Tetragonal Co4PdPt4Ni4 from first principles

Co4PdPt4Ni4 was derived from Co4Pt5Ni4 (I4/m) by replacing 20% of the Pt by Pd in an ordered pattern.

VASP relaxed the cell in PBEsol, with PBE PAW potentials (Co, Ni, Pd, Pt), a 450 eV cutoff, Gaussian smearing of 0.1 eV. That geometry also served for r2SCAN (VASP). A copy was also relaxed with the machine-learned potential PET-OMat-S.

Computing times, on virtual CPUs of a shared Intel Xeon server
Method | k-points | One run
PBEsol (VASP) | 8×8×8 | not given
r2SCAN (VASP) | 8×8×8 | not given
PET-OMat-S | n/a | under 1 s on 1 CPU
PBEsol+DMFT (w2dynamics) | 10×10×10 | 26 min on 16 CPUs
One run is the wall time to compute the 13-atom cell from scratch, at fixed geometry with those k-points, plus any analysis of its bands, orbitals and charges, which differs between methods. DMFT's k-points and times are for primitive cells, which can have fewer atoms, and one run covers its bands and all the iterations of its loop.

The density of states is a broadened average over interpolated bands, and can be 20% or more from the value at the Fermi level itself. The spins were started parallel, and another order may lie lower.

The crystal is tetragonal (I4/m). Its primitive cell in extended XYZ format, in Å:
13
Lattice="0 0 -3.6418 4.6904 -4.6904 -1.8209 -4.6904 -4.6904 1.8209" pbc="T T T"
Co -2.488 -3.185 -1.821
Co 2.488 -6.196 -1.821
Co 1.505 -2.202 -3.642
Co -1.505 -7.178 0
Ni 1.059 -4.012 -1.821
Ni -1.059 -5.368 -1.821
Ni 0.678 -5.75 -3.642
Ni -0.678 -3.631 0
Pd 0 0 0
Pt -0.359 -1.925 -1.821
Pt 0.359 -7.456 -1.821
Pt 2.765 -4.331 -3.642
Pt -2.765 -5.05 0

Formation energy (eV/atom): PBEsol gives −0.039, PET-OMat-S gives −0.052
Spin moment per atom (μB): PBEsol gives 0.91, r2SCAN gives 0.99
Volume per atom (Å³): PBEsol gives 12.33, PET-OMat-S gives 12.83
Bulk modulus (GPa): PET-OMat-S gives 185
Density of states within 0.4 eV of E_F (states/eV per atom): PBEsol gives 1.19, r2SCAN gives 0.83

It has no band gap in PBEsol, and the states at the Fermi level are mainly Co d and Ni d. Dynamical mean-field theory (PBEsol+DMFT in w2dynamics; U = 7.3 eV and J = 0.88 eV on Co d; U = 8.5 eV and J = 0.93 eV on Ni d; U = 5.1 eV and J = 0.7 eV on Pd d) describes the paramagnet at 600 K. Such results depend on U and J. The paramagnet is a metal whose quasiparticles are damped, so its mass enhancement is rough. It has a mass enhancement of 2.5 and unscreened d moments of up to 1.3 μB.

At 0 K, PET-OMat-S finds no imaginary vibration in a supercell of 26 atoms. Its PBEsol energy of mixing from Co4Pt5Ni4 and Co4Pd5Ni4 in the I4/m structure is −14 meV/atom.